Computed properties of TiIrGe2 (Pmn21)

TiIrGe2 was derived from TiNiGe2 (Pmn21; itself made from NiSi by substitution) by replacing Ni by Ir.

Method
The geometry is from PBEsol (GPAW, 650 eV cutoff) under symmetry constraints. Values from the machine-learned potential PET-OMat-S follow a separate relaxation.

Computing times, on virtual CPUs of a shared server
Method | k-points | One run
PBEsol (GPAW) | 9×6×7 | 2.7 min on 6 CPUs
SCAN (VASP) | 9×6×7 | not given
PET-OMat-S | n/a | under 1 s on 1 CPU
One run is the wall time to compute the 8-atom cell from scratch, at fixed geometry with those k-points, plus any analysis of its bands, orbitals and charges, which differs between methods.

The cell's proportions changed by 24% as it relaxed. The density of states is a broadened average over interpolated bands, and can be 20% or more from the value at the Fermi level itself.

Properties
Formation energy (eV/atom): PBEsol gives −0.466, PET-OMat-S gives −0.420
Volume per atom (Å³): PBEsol gives 15.83, PET-OMat-S gives 16.44
Bulk modulus (GPa): PET-OMat-S gives 140
Density of states at E_F (states/eV per atom): PBEsol gives 0.61

It has no band gap in PBEsol, and the states at the Fermi level are mainly Ti d and Ir d.

Stability
At 0 K, PET-OMat-S finds no imaginary vibration in a supercell of 64 atoms.

Structure
The crystal is orthorhombic (Pmn21). Its primitive cell in extended XYZ format, in Å:
8
Lattice="3.7175 0 0 0 5.5903 0 0 0 6.0954" pbc="T T T"
Ti 1.859 1.258 2.003
Ti 0 4.332 5.051
Ir 0 1.449 4.121
Ir 1.859 4.142 1.073
Ge 0 5.029 2.494
Ge 1.859 3.222 3.573
Ge 0 2.368 0.525
Ge 1.859 0.561 5.542